Relaxed structures from a DFT study of interstitial F in MoSe2 (P63/mmc)

They can include metastable forms and reference structures, such as a clean host or a free molecule. Learned potentials proposed many of the starting structures, and made any amorphous part.

A periodic cell (FMo18Se36, charge -1), relaxed in r2SCAN+rVV10:
55
Lattice="9.916 0 0 4.958 8.5875 0 0 0 13.0926" pbc="T T T"
F 14.863 8.573 0.01
Se 1.677 0.974 1.683
Se 4.962 0.973 1.684
Se 8.247 0.97 1.683
Se 3.318 3.82 1.685
Se 6.603 3.818 1.686
Se 9.92 3.818 1.662
Se 4.957 6.66 1.685
Se 8.262 6.689 1.66
Se 11.573 6.686 1.663
Mo 9.914 1.907 3.324
Mo 8.263 4.774 3.322
Mo 11.564 4.772 3.324
Mo 6.605 7.636 3.323
Mo 9.911 7.634 3.322
Mo 13.219 7.634 3.326
Mo 3.307 1.914 3.357
Mo 6.605 1.915 3.357
Mo 4.957 4.763 3.36
Se 4.961 0.947 5
Se 1.648 0.955 4.988
Se 8.273 0.956 4.988
Se 3.294 3.828 5.003
Se 6.63 3.83 5.002
Se 9.918 3.823 4.98
Se 4.962 6.692 4.988
Se 8.266 6.685 4.979
Se 11.565 6.683 4.98
Se 3.307 1.906 8.105
Se 6.609 1.905 8.106
Se 9.912 1.894 8.099
Se 4.956 4.766 8.106
Se 8.247 4.758 8.085
Se 11.578 4.757 8.082
Se 6.6 7.631 8.099
Se 9.912 7.642 8.083
Se 13.227 7.632 8.098
Mo 9.917 3.822 9.728
Mo 8.27 6.674 9.729
Mo 11.565 6.674 9.726
Mo 1.656 0.954 9.761
Mo 4.963 0.955 9.762
Mo 8.266 0.951 9.763
Mo 3.31 3.817 9.762
Mo 6.612 3.815 9.763
Mo 4.96 6.681 9.764
Se 3.302 1.903 11.421
Se 6.611 1.901 11.424
Se 9.916 1.926 11.4
Se 4.954 4.769 11.424
Se 8.271 4.771 11.4
Se 11.556 4.77 11.4
Se 6.63 7.618 11.402
Se 9.914 7.616 11.4
Se 13.191 7.613 11.401

A periodic cell (FMo18Se36, charge +1), relaxed in r2SCAN+rVV10:
55
Lattice="9.916 0 0 4.958 8.5875 0 0 0 13.0926" pbc="T T T"
Se 1.639 0.948 1.735
Se 4.975 0.951 1.728
Se 8.265 0.96 1.698
Se 3.31 3.833 1.731
Se 6.609 3.817 1.698
Se 9.922 3.815 1.7
Se 4.963 6.681 1.699
Se 8.264 6.688 1.699
Se 11.569 6.681 1.699
Mo 8.262 4.77 3.35
Mo 3.303 1.906 3.369
Mo 6.614 1.907 3.365
Mo 9.907 1.906 3.367
Mo 4.96 4.774 3.365
Mo 11.565 4.774 3.363
Mo 6.606 7.626 3.368
Mo 9.917 7.628 3.363
Mo 13.22 7.631 3.352
Se 8.263 0.949 5.016
Se 1.652 0.954 5.022
Se 4.962 0.954 5.019
Se 3.307 3.822 5.019
Se 6.619 3.822 5.012
Se 9.914 3.822 5.012
Se 4.954 6.682 5.016
Se 8.267 6.675 5.012
Se 11.575 6.683 5.013
Se 6.643 1.921 8.093
Se 9.882 1.915 8.089
Se 4.988 4.792 8.091
Se 11.541 4.796 8.085
Se 6.599 7.599 8.087
Se 9.927 7.598 8.086
Se 3.311 1.91 8.155
Se 8.27 4.775 8.152
Se 13.214 7.627 8.152
Mo 1.546 0.891 9.733
Mo 5.078 0.882 9.743
Mo 3.304 3.958 9.741
Mo 8.267 0.985 9.789
Mo 6.596 3.809 9.787
Mo 9.948 3.803 9.784
Mo 4.986 6.665 9.787
Mo 8.267 6.715 9.784
Mo 11.539 6.661 9.787
Se 3.306 1.909 11.02
Se 8.27 4.774 11.428
Se 13.215 7.626 11.431
Se 6.62 1.904 11.456
Se 9.912 1.898 11.452
Se 4.96 4.778 11.457
Se 11.562 4.78 11.466
Se 6.6 7.63 11.452
Se 9.924 7.619 11.466
F 3.248 1.886 12.801

A periodic cell (FMo18Se36, atomic moments summing to 0.9 μB), relaxed in r2SCAN+rVV10:
55
Lattice="9.916 0 0 4.958 8.5875 0 0 0 13.0926" pbc="T T T"
F 3.029 1.837 0.002
Se 4.97 0.962 1.748
Se 8.27 0.961 1.72
Se 6.618 3.821 1.721
Se 9.931 3.812 1.724
Se 4.971 6.68 1.722
Se 8.267 6.692 1.724
Se 11.577 6.684 1.716
Se 1.615 0.929 1.8
Se 3.321 3.834 1.76
Mo 3.304 1.906 3.403
Mo 6.618 1.907 3.386
Mo 9.901 1.909 3.405
Mo 4.966 4.777 3.392
Mo 8.274 4.774 3.374
Mo 11.574 4.777 3.385
Mo 6.607 7.614 3.409
Mo 9.926 7.634 3.382
Mo 13.226 7.633 3.374
Se 8.259 0.948 5.045
Se 4.97 0.955 5.044
Se 3.313 3.827 5.047
Se 6.63 3.824 5.035
Se 9.922 3.83 5.041
Se 4.952 6.679 5.049
Se 8.282 6.675 5.041
Se 11.58 6.686 5.034
Se 1.65 0.952 5.057
Se 3.314 1.91 8.04
Se 6.643 1.921 8.062
Se 9.9 1.916 8.068
Se 4.986 4.79 8.063
Se 8.266 4.771 8.1
Se 11.544 4.786 8.06
Se 6.611 7.613 8.067
Se 9.92 7.6 8.059
Se 13.219 7.63 8.1
Mo 1.628 0.938 9.695
Mo 5.016 0.923 9.68
Mo 8.272 0.966 9.746
Mo 6.611 3.816 9.748
Mo 9.929 3.814 9.747
Mo 3.309 3.878 9.682
Mo 4.974 6.68 9.747
Mo 8.268 6.691 9.747
Mo 11.561 6.672 9.746
Se 3.33 1.917 11.133
Se 6.61 1.901 11.399
Se 9.926 1.898 11.402
Se 4.954 4.77 11.4
Se 8.266 4.77 11.406
Se 11.577 4.766 11.405
Se 6.61 7.643 11.403
Se 9.921 7.636 11.403
Se 13.218 7.628 11.403

A periodic cell (FMo18Se36, charge +1), relaxed in r2SCAN+rVV10:
55
Lattice="9.916 0 0 4.958 8.5875 0 0 0 13.0926" pbc="T T T"
F 4.837 1.167 0.288
Se 8.284 0.954 1.645
Se 3.311 3.811 1.645
Se 6.633 3.814 1.645
Se 8.268 6.659 1.637
Se 11.593 6.653 1.629
Se 1.664 0.953 1.653
Se 9.937 3.81 1.666
Se 4.965 6.664 1.668
Se 4.958 0.96 2.065
Mo 9.926 1.869 3.313
Mo 4.967 4.728 3.318
Mo 8.25 4.773 3.307
Mo 11.609 4.776 3.313
Mo 9.928 7.489 3.341
Mo 6.636 7.631 3.312
Mo 13.204 7.636 3.31
Mo 3.204 1.968 3.376
Mo 6.724 1.962 3.357
Se 4.973 0.937 4.945
Se 9.934 3.813 4.947
Se 4.965 6.669 4.949
Se 1.628 0.928 5.015
Se 8.306 0.937 5.005
Se 3.31 3.849 5.022
Se 6.638 3.839 5.01
Se 8.254 6.65 4.999
Se 11.603 6.649 5.004
Se 3.291 1.938 8.07
Se 6.601 1.94 8.074
Se 9.904 1.944 8.076
Se 4.946 4.805 8.084
Se 8.256 4.8 8.082
Se 11.549 4.8 8.081
Se 6.593 7.654 8.084
Se 9.904 7.658 8.079
Se 13.213 7.656 8.084
Mo 1.636 0.984 9.724
Mo 4.949 0.987 9.724
Mo 8.262 0.986 9.728
Mo 9.907 3.849 9.743
Mo 3.293 3.853 9.727
Mo 6.605 3.853 9.731
Mo 4.949 6.708 9.747
Mo 8.254 6.708 9.736
Mo 11.561 6.707 9.736
Se 3.272 1.944 11.352
Se 6.614 1.94 11.363
Se 9.904 1.932 11.395
Se 4.945 4.789 11.397
Se 8.249 4.798 11.398
Se 11.558 4.798 11.396
Se 6.6 7.665 11.396
Se 9.905 7.653 11.374
Se 13.206 7.664 11.397

A periodic cell (FMo38Se76, charge -1), relaxed in r2SCAN+rVV10:
115
Lattice="-11.5687 -8.5875 0 -13.2214 5.725 0 -6.6107 0 -13.0926" pbc="T T T"
F -6.614 -0.004 -13.089
Se -24.79 -4.771 -11.47
Se -21.482 -4.778 -11.459
Se -18.181 -4.78 -11.466
Se -14.878 -4.779 -11.463
Se -26.454 -1.902 -11.46
Se -23.137 -1.905 -11.472
Se -19.83 -1.904 -11.469
Se -16.529 -1.908 -11.477
Se -13.216 -1.905 -11.475
Se -9.903 -1.9 -11.464
Se -24.788 0.959 -11.469
Se -21.475 0.965 -11.459
Se -18.187 0.968 -11.461
Se -14.876 0.96 -11.475
Se -11.556 0.961 -11.463
Se -16.535 3.827 -11.465
Se -16.508 -7.62 -11.434
Se -8.285 0.968 -11.433
Se -19.829 3.796 -11.43
Mo -18.18 -6.679 -9.795
Mo -14.865 -6.671 -9.777
Mo -26.442 -3.816 -9.809
Mo -23.138 -3.812 -9.81
Mo -19.831 -3.812 -9.809
Mo -16.528 -3.814 -9.812
Mo -13.223 -3.812 -9.813
Mo -24.789 -0.952 -9.811
Mo -21.486 -0.952 -9.81
Mo -18.175 -0.95 -9.811
Mo -14.875 -0.953 -9.819
Mo -11.568 -0.953 -9.81
Mo -8.261 -0.95 -9.793
Mo -23.138 1.912 -9.807
Mo -19.831 1.898 -9.773
Mo -16.525 1.913 -9.81
Mo -13.222 1.906 -9.812
Mo -9.928 1.917 -9.775
Mo -18.18 4.775 -9.792
Se -11.571 -4.765 -8.153
Se -23.138 -1.904 -8.154
Se -19.829 -1.903 -8.154
Se -16.523 -1.906 -8.155
Se -13.223 -1.905 -8.157
Se -14.874 0.953 -8.156
Se -13.22 3.815 -8.156
Se -16.524 -7.627 -8.128
Se -18.178 -4.761 -8.147
Se -14.872 -4.751 -8.142
Se -21.486 -4.75 -8.139
Se -26.428 -1.91 -8.14
Se -9.921 -1.909 -8.144
Se -21.498 0.947 -8.138
Se -18.163 0.948 -8.139
Se -11.583 0.947 -8.139
Se -8.265 0.959 -8.13
Se -19.832 3.818 -8.128
Se -16.517 3.817 -8.144
Se -11.57 -6.681 -4.963
Se -23.137 -3.821 -4.961
Se -19.819 -3.811 -4.951
Se -13.238 -3.812 -4.953
Se -9.903 -3.81 -4.954
Se -4.974 -0.953 -4.952
Se -16.529 1.887 -4.95
Se -9.916 1.887 -4.951
Se -14.877 4.764 -4.964
Se -18.182 -6.678 -4.936
Se -14.884 -6.681 -4.947
Se -16.527 -3.816 -4.936
Se -21.481 -0.954 -4.948
Se -18.179 -0.96 -4.935
Se -14.879 -0.957 -4.938
Se -11.572 -0.961 -4.937
Se -8.265 -0.958 -4.937
Se -19.831 1.902 -4.938
Se -13.224 1.898 -4.945
Mo -13.221 -7.638 -3.3
Mo -21.475 -4.78 -3.315
Mo -18.18 -4.77 -3.28
Mo -14.876 -4.776 -3.283
Mo -11.57 -4.761 -3.317
Mo -8.264 -4.775 -3.284
Mo -23.14 -1.912 -3.299
Mo -19.834 -1.911 -3.281
Mo -16.527 -1.911 -3.273
Mo -13.226 -1.913 -3.281
Mo -9.915 -1.911 -3.281
Mo -6.613 -1.911 -3.281
Mo -18.178 0.948 -3.279
Mo -11.571 0.949 -3.283
Mo -8.264 0.95 -3.281
Mo -14.873 0.95 -3.28
Mo -4.96 0.952 -3.283
Mo -16.536 3.807 -3.315
Mo -13.222 3.816 -3.297
Se -11.572 -6.659 -1.661
Se -23.117 -3.83 -1.658
Se -14.894 4.757 -1.657
Se -14.866 -6.69 -1.627
Se -19.846 -3.824 -1.629
Se -16.525 -3.824 -1.618
Se -13.215 -3.831 -1.63
Se -9.926 -3.828 -1.632
Se -6.613 -3.822 -1.623
Se -21.498 -0.963 -1.627
Se -18.185 -0.96 -1.617
Se -14.873 -0.956 -1.616
Se -11.572 -0.959 -1.622
Se -8.265 -0.958 -1.619
Se -4.947 -0.962 -1.632
Se -16.524 1.915 -1.629
Se -13.221 1.917 -1.626
Se -9.92 1.915 -1.631
Se -6.611 1.907 -1.621

A periodic cell (FMo38Se76, charge +1), relaxed in r2SCAN+rVV10:
115
Lattice="-11.5687 -8.5875 0 -13.2214 5.725 0 -6.6107 0 -13.0926" pbc="T T T"
Se -24.793 -4.769 -11.45
Se -21.483 -4.77 -11.453
Se -19.831 -1.909 -11.454
Se -9.914 -1.911 -11.456
Se -21.487 0.953 -11.454
Se -18.178 0.956 -11.456
Se -14.877 0.954 -11.456
Se -11.568 0.953 -11.46
Se -16.543 -7.641 -11.394
Se -18.172 -4.776 -11.438
Se -14.874 -4.757 -11.399
Se -26.43 -1.915 -11.399
Se -23.144 -1.907 -11.446
Se -16.526 -1.916 -11.447
Se -13.221 -1.915 -11.449
Se -24.799 0.948 -11.437
Se -8.259 0.956 -11.449
Se -19.826 3.819 -11.447
Se -16.527 3.827 -11.441
Mo -18.19 -6.679 -9.767
Mo -14.875 -6.679 -9.754
Mo -26.438 -3.824 -9.771
Mo -23.137 -3.818 -9.791
Mo -19.831 -3.816 -9.792
Mo -16.529 -3.811 -9.769
Mo -13.218 -3.81 -9.769
Mo -24.783 -0.955 -9.767
Mo -21.484 -0.956 -9.795
Mo -18.179 -0.953 -9.795
Mo -14.874 -0.953 -9.793
Mo -11.568 -0.954 -9.797
Mo -8.264 -0.954 -9.793
Mo -23.137 1.908 -9.792
Mo -19.834 1.908 -9.795
Mo -16.527 1.91 -9.795
Mo -13.221 1.906 -9.798
Mo -9.918 1.906 -9.797
Mo -18.183 4.764 -9.768
Se -16.537 -7.637 -8.105
Se -21.484 -4.774 -8.139
Se -18.185 -4.765 -8.119
Se -14.873 -4.761 -8.105
Se -11.559 -4.764 -8.121
Se -26.438 -1.916 -8.108
Se -23.125 -1.914 -8.125
Se -19.832 -1.907 -8.137
Se -16.526 -1.896 -8.127
Se -13.219 -1.895 -8.129
Se -9.916 -1.906 -8.138
Se -21.483 0.951 -8.137
Se -18.18 0.956 -8.141
Se -14.874 0.954 -8.139
Se -11.57 0.953 -8.14
Se -8.279 0.95 -8.127
Se -19.843 3.811 -8.128
Se -16.525 3.806 -8.12
Se -13.213 3.805 -8.13
Se -18.174 -6.693 -4.957
Se -14.89 -6.679 -4.958
Se -11.631 -6.672 -5.014
Se -23.162 -3.876 -5.015
Se -19.806 -3.873 -5.009
Se -16.513 -3.824 -4.952
Se -13.225 -3.812 -4.954
Se -9.949 -3.766 -5.012
Se -21.482 -0.954 -4.965
Se -18.118 -0.952 -5.008
Se -14.857 -0.957 -4.957
Se -11.577 -0.937 -4.958
Se -8.263 -0.941 -4.952
Se -4.949 -0.942 -4.958
Se -16.52 1.908 -4.952
Se -13.235 1.89 -4.959
Se -9.918 1.9 -4.953
Se -19.794 1.957 -5.01
Se -14.886 4.763 -4.956
Mo -8.262 -4.633 -3.375
Mo -23.256 -1.978 -3.383
Mo -19.714 -1.98 -3.373
Mo -13.236 -7.625 -3.305
Mo -21.485 -4.757 -3.32
Mo -18.178 -4.791 -3.301
Mo -14.869 -4.779 -3.293
Mo -11.555 -4.777 -3.32
Mo -16.507 -1.903 -3.3
Mo -13.212 -1.905 -3.291
Mo -9.932 -1.896 -3.303
Mo -6.593 -1.9 -3.302
Mo -18.19 0.944 -3.318
Mo -14.874 0.944 -3.29
Mo -11.578 0.958 -3.292
Mo -8.258 0.96 -3.292
Mo -4.958 0.954 -3.289
Mo -16.533 3.817 -3.293
Mo -13.222 3.796 -3.306
Se -21.487 -0.956 -2.103
Se -11.581 -6.685 -1.657
Se -23.151 -3.824 -1.657
Se -19.819 -3.83 -1.653
Se -9.916 -3.799 -1.656
Se -6.606 -3.802 -1.653
Se -18.162 -0.963 -1.653
Se -14.877 -6.681 -1.627
Se -16.519 -3.821 -1.639
Se -13.205 -3.827 -1.642
Se -14.863 -0.961 -1.626
Se -11.567 -0.944 -1.626
Se -8.262 -0.95 -1.64
Se -4.954 -0.95 -1.626
Se -16.539 1.899 -1.642
Se -13.23 1.905 -1.627
Se -9.918 1.924 -1.644
Se -6.608 1.904 -1.624
Se -14.875 4.767 -1.643
F -21.533 -0.974 -0.326

A periodic cell (FMo18Se36, charge +1), relaxed in HSE06:
55
Lattice="9.916 0 0 4.958 8.5875 0 0 0 13.0926" pbc="T T T"
Se 1.637 0.946 1.747
Se 4.973 0.949 1.743
Se 8.264 0.958 1.722
Se 3.308 3.833 1.745
Se 6.609 3.816 1.721
Se 9.92 3.815 1.721
Se 4.961 6.68 1.722
Se 8.263 6.687 1.721
Se 11.568 6.68 1.72
Mo 8.261 4.769 3.35
Mo 3.302 1.905 3.364
Mo 6.612 1.905 3.363
Mo 9.907 1.905 3.365
Mo 4.957 4.772 3.363
Mo 11.564 4.772 3.362
Mo 6.604 7.626 3.365
Mo 9.916 7.628 3.362
Mo 13.218 7.63 3.352
Se 8.262 0.948 4.992
Se 1.652 0.954 4.997
Se 4.96 0.955 4.995
Se 3.307 3.819 4.995
Se 6.619 3.821 4.989
Se 9.912 3.821 4.99
Se 4.952 6.682 4.992
Se 8.266 6.674 4.99
Se 11.575 6.683 4.991
Se 6.644 1.917 8.113
Se 9.882 1.912 8.112
Se 4.985 4.795 8.111
Se 11.542 4.798 8.108
Se 6.597 7.601 8.11
Se 9.928 7.597 8.108
Se 3.312 1.91 8.205
Se 8.266 4.773 8.175
Se 13.215 7.628 8.174
Mo 1.542 0.889 9.747
Mo 5.085 0.88 9.754
Mo 8.267 0.989 9.786
Mo 6.59 3.805 9.787
Mo 9.954 3.8 9.784
Mo 3.305 3.966 9.752
Mo 4.99 6.664 9.785
Mo 8.268 6.723 9.783
Mo 11.536 6.66 9.785
Se 3.307 1.91 11.027
Se 6.628 1.903 11.438
Se 9.905 1.898 11.433
Se 4.965 4.786 11.439
Se 8.27 4.774 11.399
Se 11.558 4.788 11.446
Se 6.597 7.625 11.434
Se 9.928 7.613 11.445
Se 13.217 7.627 11.403
F 3.275 1.9 12.762

A periodic cell (FMo18Se36, charge -1), relaxed in HSE06:
55
Lattice="9.916 0 0 4.958 8.5875 0 0 0 13.0926" pbc="T T T"
F 14.863 8.573 0.01
Se 1.676 0.973 1.703
Se 4.961 0.972 1.705
Se 8.245 0.969 1.703
Se 3.316 3.819 1.706
Se 6.602 3.817 1.707
Se 9.919 3.817 1.685
Se 4.956 6.658 1.706
Se 8.26 6.688 1.684
Se 11.572 6.686 1.687
Mo 9.914 1.906 3.324
Mo 8.263 4.774 3.322
Mo 11.565 4.772 3.324
Mo 6.604 7.637 3.323
Mo 9.911 7.634 3.322
Mo 13.22 7.634 3.326
Mo 3.307 1.914 3.357
Mo 6.605 1.915 3.357
Mo 4.957 4.764 3.36
Se 4.96 0.946 4.979
Se 1.647 0.954 4.968
Se 8.272 0.955 4.968
Se 3.292 3.828 4.982
Se 6.629 3.829 4.981
Se 9.916 3.822 4.957
Se 4.96 6.691 4.968
Se 8.265 6.684 4.955
Se 11.564 6.683 4.957
Se 3.308 1.906 8.129
Se 6.61 1.905 8.129
Se 9.914 1.895 8.12
Se 4.958 4.768 8.13
Se 8.248 4.759 8.106
Se 11.579 4.758 8.103
Se 6.601 7.632 8.12
Se 9.913 7.644 8.104
Se 13.228 7.633 8.118
Mo 9.917 3.822 9.728
Mo 8.27 6.674 9.729
Mo 11.565 6.674 9.726
Mo 1.655 0.953 9.761
Mo 4.963 0.955 9.762
Mo 8.267 0.95 9.763
Mo 3.309 3.817 9.762
Mo 6.612 3.815 9.763
Mo 4.959 6.682 9.764
Se 3.303 1.903 11.398
Se 6.613 1.902 11.401
Se 9.917 1.927 11.38
Se 4.956 4.77 11.4
Se 8.271 4.771 11.379
Se 11.558 4.77 11.379
Se 6.632 7.619 11.381
Se 9.915 7.617 11.379
Se 13.192 7.614 11.38

A periodic cell (FMo18Se36, net moment 1 μB), relaxed in HSE06:
55
Lattice="9.916 0 0 4.958 8.5875 0 0 0 13.0926" pbc="T T T"
F 14.866 8.579 0.006
Se 1.672 0.967 1.712
Se 4.962 0.966 1.712
Se 8.251 0.963 1.711
Se 3.316 3.818 1.713
Se 6.606 3.816 1.713
Se 9.918 3.815 1.693
Se 4.958 6.668 1.713
Se 8.261 6.685 1.693
Se 11.573 6.684 1.694
Mo 9.913 1.903 3.331
Mo 8.263 4.773 3.33
Mo 11.562 4.772 3.329
Mo 6.603 7.638 3.331
Mo 9.911 7.631 3.329
Mo 13.221 7.636 3.333
Mo 3.307 1.913 3.36
Mo 6.603 1.914 3.361
Mo 4.957 4.765 3.363
Se 4.959 0.949 4.979
Se 1.649 0.958 4.971
Se 8.27 0.958 4.97
Se 3.294 3.83 4.98
Se 6.625 3.831 4.981
Se 9.917 3.823 4.958
Se 4.959 6.693 4.971
Se 8.264 6.686 4.958
Se 11.565 6.684 4.958
Se 3.308 1.904 8.127
Se 6.61 1.902 8.127
Se 9.915 1.895 8.116
Se 4.957 4.765 8.127
Se 8.25 4.757 8.106
Se 11.579 4.757 8.106
Se 6.604 7.629 8.116
Se 9.914 7.639 8.106
Se 13.225 7.63 8.114
Mo 9.917 3.822 9.724
Mo 8.271 6.674 9.726
Mo 11.566 6.675 9.725
Mo 8.271 0.95 9.755
Mo 1.653 0.952 9.753
Mo 4.963 0.957 9.756
Mo 3.312 3.816 9.756
Mo 6.611 3.815 9.756
Mo 4.96 6.685 9.754
Se 3.301 1.904 11.392
Se 6.612 1.903 11.393
Se 9.916 1.921 11.373
Se 4.955 4.773 11.392
Se 8.268 4.772 11.374
Se 11.559 4.771 11.374
Se 6.624 7.624 11.374
Se 9.913 7.622 11.374
Se 13.2 7.62 11.373

A periodic cell (FMo18Se36, net moment 1 μB), relaxed in HSE06:
55
Lattice="9.916 0 0 4.958 8.5875 0 0 0 13.0926" pbc="T T T"
Se 1.677 0.921 1.71
Se 4.99 0.936 1.691
Se 8.294 0.937 1.688
Se 3.358 3.807 1.706
Se 6.642 3.805 1.705
Se 9.93 3.807 1.706
Se 4.994 6.657 1.705
Se 8.287 6.658 1.706
Se 11.599 6.655 1.688
Mo 3.327 1.891 3.325
Mo 6.636 1.884 3.326
Mo 9.942 1.89 3.326
Mo 11.597 4.743 3.324
Mo 9.945 7.612 3.325
Mo 13.244 7.612 3.324
Mo 4.989 4.752 3.356
Mo 8.285 4.754 3.352
Mo 6.636 7.609 3.353
Se 1.681 0.947 4.965
Se 4.988 0.937 4.955
Se 8.291 0.936 4.955
Se 3.33 3.798 4.967
Se 6.642 3.791 4.976
Se 9.95 3.8 4.964
Se 4.976 6.672 4.974
Se 8.301 6.671 4.973
Se 11.599 6.661 4.953
Se 6.636 1.903 8.143
Se 9.951 1.891 8.148
Se 11.601 4.743 8.148
Se 9.93 7.608 8.139
Se 13.264 7.608 8.137
Se 3.328 1.889 8.151
Se 4.992 4.752 8.163
Se 8.291 4.751 8.161
Se 6.639 7.612 8.161
Mo 1.684 0.942 9.789
Mo 4.991 0.936 9.764
Mo 8.292 0.936 9.759
Mo 3.338 3.799 9.788
Mo 6.646 3.806 9.792
Mo 9.955 3.8 9.789
Mo 4.993 6.665 9.792
Mo 8.294 6.662 9.791
Mo 11.601 6.672 9.754
Se 3.361 1.868 11.403
Se 6.638 1.883 11.41
Se 9.926 1.883 11.406
Se 4.983 4.752 11.428
Se 8.297 4.752 11.428
Se 11.601 4.773 11.402
Se 6.638 7.62 11.427
Se 9.953 7.617 11.407
Se 13.24 7.619 11.407
F 1.71 2.881 13.059

A periodic cell (FMo18Se36, charge +1), relaxed in DD-RSH-CAM:
55
Lattice="9.916 0 0 4.958 8.5875 0 0 0 13.0926" pbc="T T T"
Se 1.64 0.948 1.738
Se 4.971 0.951 1.735
Se 8.264 0.958 1.715
Se 3.308 3.83 1.736
Se 6.609 3.816 1.715
Se 9.92 3.815 1.714
Se 4.961 6.68 1.716
Se 8.263 6.687 1.714
Se 11.568 6.68 1.713
Mo 8.261 4.769 3.344
Mo 13.218 7.63 3.346
Mo 3.302 1.905 3.358
Mo 6.611 1.905 3.357
Mo 9.908 1.904 3.358
Mo 4.956 4.771 3.357
Mo 11.564 4.771 3.355
Mo 6.604 7.627 3.358
Mo 9.915 7.628 3.355
Se 8.263 0.948 4.987
Se 1.652 0.955 4.992
Se 4.961 0.956 4.991
Se 3.308 3.82 4.991
Se 6.618 3.821 4.983
Se 9.913 3.821 4.985
Se 4.952 6.682 4.987
Se 8.266 6.675 4.985
Se 11.575 6.683 4.986
Se 6.643 1.917 8.118
Se 9.883 1.911 8.117
Se 4.984 4.794 8.116
Se 11.542 4.798 8.112
Se 6.596 7.602 8.115
Se 9.928 7.598 8.113
Se 3.312 1.91 8.216
Se 8.266 4.773 8.181
Se 13.214 7.627 8.179
Mo 1.54 0.889 9.756
Mo 5.086 0.879 9.764
Mo 8.267 0.989 9.792
Mo 6.59 3.805 9.793
Mo 9.955 3.8 9.789
Mo 3.305 3.968 9.761
Mo 4.991 6.663 9.791
Mo 8.268 6.724 9.789
Mo 11.535 6.659 9.791
Se 3.307 1.911 11.035
Se 6.63 1.903 11.447
Se 9.903 1.898 11.441
Se 4.966 4.787 11.448
Se 8.271 4.774 11.405
Se 6.596 7.623 11.442
Se 13.217 7.626 11.409
Se 11.557 4.789 11.455
Se 9.929 7.61 11.454
F 3.279 1.902 12.744

A periodic cell (FMo18Se36, charge -1), relaxed in DD-RSH-CAM:
55
Lattice="9.916 0 0 4.958 8.5875 0 0 0 13.0926" pbc="T T T"
F 14.863 8.573 0.01
Se 1.676 0.973 1.703
Se 4.961 0.972 1.704
Se 8.246 0.969 1.702
Se 3.316 3.819 1.706
Se 6.602 3.817 1.706
Se 9.919 3.817 1.684
Se 4.957 6.658 1.705
Se 8.26 6.689 1.683
Se 11.573 6.686 1.686
Mo 9.914 1.905 3.324
Mo 8.263 4.774 3.322
Mo 11.565 4.772 3.324
Mo 6.604 7.637 3.323
Mo 9.911 7.634 3.322
Mo 13.22 7.634 3.326
Mo 3.307 1.914 3.357
Mo 6.605 1.915 3.357
Mo 4.957 4.763 3.36
Se 4.96 0.946 4.98
Se 1.648 0.954 4.968
Se 8.272 0.955 4.968
Se 3.293 3.828 4.983
Se 6.629 3.829 4.982
Se 9.916 3.822 4.957
Se 4.96 6.691 4.968
Se 8.265 6.684 4.956
Se 11.565 6.683 4.958
Se 3.308 1.906 8.128
Se 6.61 1.905 8.129
Se 9.913 1.895 8.119
Se 4.957 4.768 8.129
Se 8.248 4.759 8.105
Se 11.579 4.758 8.102
Se 6.601 7.632 8.119
Se 9.913 7.644 8.103
Se 13.228 7.633 8.117
Mo 9.917 3.822 9.728
Mo 8.27 6.674 9.729
Mo 11.565 6.674 9.726
Mo 1.655 0.953 9.761
Mo 4.963 0.955 9.762
Mo 8.267 0.95 9.763
Mo 3.309 3.817 9.762
Mo 6.612 3.815 9.763
Mo 4.96 6.682 9.764
Se 3.303 1.903 11.399
Se 6.613 1.902 11.402
Se 9.917 1.927 11.38
Se 4.955 4.77 11.401
Se 8.271 4.771 11.38
Se 11.558 4.77 11.38
Se 6.632 7.619 11.382
Se 9.915 7.617 11.38
Se 13.192 7.614 11.381

A periodic cell (FMo18Se36, net moment 1 μB), relaxed in DD-RSH-CAM:
55
Lattice="9.916 0 0 4.958 8.5875 0 0 0 13.0926" pbc="T T T"
F 14.866 8.579 0.006
Se 1.672 0.967 1.711
Se 4.962 0.966 1.711
Se 8.251 0.963 1.711
Se 3.316 3.818 1.712
Se 6.606 3.816 1.712
Se 9.918 3.815 1.692
Se 4.958 6.668 1.712
Se 8.261 6.685 1.692
Se 11.573 6.684 1.693
Mo 9.913 1.902 3.331
Mo 8.263 4.773 3.33
Mo 11.562 4.771 3.329
Mo 6.603 7.638 3.331
Mo 9.911 7.631 3.329
Mo 13.221 7.636 3.333
Mo 3.307 1.913 3.36
Mo 6.603 1.914 3.361
Mo 4.957 4.765 3.363
Se 4.959 0.949 4.98
Se 1.649 0.958 4.972
Se 8.27 0.959 4.971
Se 3.294 3.831 4.981
Se 6.625 3.831 4.981
Se 9.917 3.823 4.959
Se 4.96 6.693 4.971
Se 8.264 6.686 4.959
Se 11.565 6.684 4.959
Se 3.308 1.904 8.126
Se 6.61 1.902 8.126
Se 9.914 1.895 8.115
Se 4.957 4.764 8.127
Se 8.249 4.757 8.105
Se 11.579 4.757 8.105
Se 6.604 7.629 8.115
Se 9.914 7.639 8.105
Se 13.225 7.63 8.113
Mo 9.918 3.822 9.724
Mo 8.271 6.674 9.726
Mo 11.566 6.675 9.725
Mo 8.271 0.95 9.755
Mo 1.653 0.952 9.753
Mo 4.963 0.957 9.756
Mo 3.312 3.816 9.756
Mo 6.611 3.815 9.756
Mo 4.96 6.685 9.754
Se 3.301 1.904 11.393
Se 6.612 1.903 11.394
Se 9.915 1.921 11.374
Se 4.955 4.773 11.393
Se 8.268 4.772 11.375
Se 11.559 4.771 11.374
Se 6.624 7.624 11.375
Se 9.913 7.622 11.375
Se 13.2 7.62 11.374
